Relaxed structures: HfZr4N4

In HfZr4N4, one Hf atom in 4 was replaced by Ta or Bi. All runs used one cell of 36 atoms, in which the atoms and the lattice relaxed.

Ta substituting for Hf in HfZr4N4 (I4/m), 1 in 4, relaxed in r2SCAN:
{"group": "I4/m", "cell": {"a": 10.109, "c": 9.324}, "sites": [["Hf", "2b", 0, 0, 0.5], ["Hf", "4d", 0, 0.5, 0.25], ["N", "8h", 0.0988, 0.8032, 0], ["N", "8h", 0.0992, 0.8004, 0.5], ["N", "16i", 0.1003, 0.3019, 0.2497], ["Ta", "2a", 0, 0, 0], ["Zr", "8h", 0.1013, 0.294, 0], ["Zr", "8h", 0.1019, 0.295, 0.5], ["Zr", "16i", 0.1002, 0.797, 0.2491]]}

Ta substituting for Hf in HfZr4N4 (I4/m), 1 in 4, relaxed in PBEsol:
{"group": "I4/m", "cell": {"a": 10.06, "c": 9.218}, "sites": [["Hf", "2b", 0, 0, 0.5], ["Hf", "4d", 0, 0.5, 0.25], ["N", "8h", 0.0981, 0.8037, 0], ["N", "8h", 0.0987, 0.8006, 0.5], ["N", "16i", 0.1002, 0.3017, 0.2498], ["Ta", "2a", 0, 0, 0], ["Zr", "8h", 0.1015, 0.2927, 0], ["Zr", "8h", 0.1023, 0.2937, 0.5], ["Zr", "16i", 0.1004, 0.7955, 0.2495]]}

Bi substituting for Hf in HfZr4N4 (I4/m), 1 in 4, relaxed in r2SCAN:
{"group": "I4/m", "cell": {"a": 10.29, "c": 9.211}, "sites": [["Bi", "2a", 0, 0, 0], ["Hf", "2b", 0, 0, 0.5], ["Hf", "4d", 0, 0.5, 0.25], ["N", "8h", 0.101, 0.8025, 0.5], ["N", "8h", 0.1069, 0.7836, 0], ["N", "16i", 0.0994, 0.3019, 0.2488], ["Zr", "8h", 0.0958, 0.2883, 0.5], ["Zr", "8h", 0.1032, 0.2982, 0], ["Zr", "16i", 0.103, 0.7927, 0.2455]]}

Bi substituting for Hf in HfZr4N4 (I4/m), 1 in 4, relaxed in PBEsol:
{"group": "I4/m", "cell": {"a": 10.229, "c": 9.123}, "sites": [["Bi", "2a", 0, 0, 0], ["Hf", "2b", 0, 0, 0.5], ["Hf", "4d", 0, 0.5, 0.25], ["N", "8h", 0.1006, 0.8026, 0.5], ["N", "8h", 0.1064, 0.7844, 0], ["N", "16i", 0.099, 0.3016, 0.249], ["Zr", "8h", 0.0963, 0.2875, 0.5], ["Zr", "8h", 0.1038, 0.297, 0], ["Zr", "16i", 0.1031, 0.7915, 0.2458]]}
